Magnetic moments of W2Mn3As4 (P63/mmc)

The starting structure is that of Cu3V2Sb4 (P63/mmc), with Cu replaced by Mn, V replaced by W, and Sb replaced by As.

VASP relaxed the atoms and the lattice in PBE, with PBE PAW potentials (Mn_pv, As, W_sv), a 520 eV cutoff, Gaussian smearing of 0.1 eV and 4×4×5 k-points along the computed cell's own vectors. The spins are collinear and spin–orbit coupling is left out, so no moment has an orbital part. An atom's moment is the part within a sphere round it, so the atoms' moments needn't add up to the cell's. In a test, such moments on V to Ni lay typically 0.2 to 0.4 μB from measured ordered moments. In a test, a search of spin orders like the one below ended with antiparallel spins for three in four known antiferromagnets, and with parallel ones for seven in eight ferromagnets.

Computing times, on virtual CPUs of a shared Intel Xeon server
Method | k-points | Work | Runs | Total CPU time
PBE (VASP) | 4×4×5 | 1 cell of 18 atoms, relaxed | 5 | 1.8 h
A total includes any relaxation, mostly from another method's geometry, and further runs for band edges, spin states, other properties or references, whose cells and meshes can differ.

The PBE formation energy is against the pure elements, each relaxed by the same method, and has no fitted corrections. In a test on known compounds, such values lay typically 0.05 eV per atom from measured enthalpies, and over 0.18 in one case of ten.

The crystal is hexagonal, P63/mmc (No. 194), with a = 8.146 Å, c = 5.333 Å. These and the sites are of the conventional cell, and the computed one has 18 atoms.

Element | Site | Position | Spin moment in PBE (μB)
Mn | 6g | 0, 1/2, 0 | 3.15
As | 6h | 0.1570, 0.3140, 1/4 | −0.04
As | 2d | 2/3, 1/3, 1/4 | −0.10
W | 2c | 1/3, 2/3, 1/4 | −0.16
W | 2a | 0, 0, 0 | 0.03

Property | Method and value
Net spin moment of the 18-atom cell | PBE gives 18.83 μB
Formation energy | PBE gives 0.066 eV/atom
Volume | PBE gives 17.03 Å³ per atom

In PBE the state given has parallel spins, and no gap or one of under 0.1 eV. Its spins started with sizes of 4 μB on Mn. The crystal was first relaxed from a start with parallel spins, and two other patterns of signs were then tried at that geometry. The first state is the one given. The nearest other had antiparallel spins that don't cancel, with a net moment of 6.69 μB for this cell, and lay 44 meV per atom of Mn above it. An order that wasn't tried may lie lower. The relaxation kept the symmetry of the atoms and their starting spins. Any distortions of under 0.02 Å were then averaged out.

As the formation energy is positive, the crystal is unstable against its elements in this method.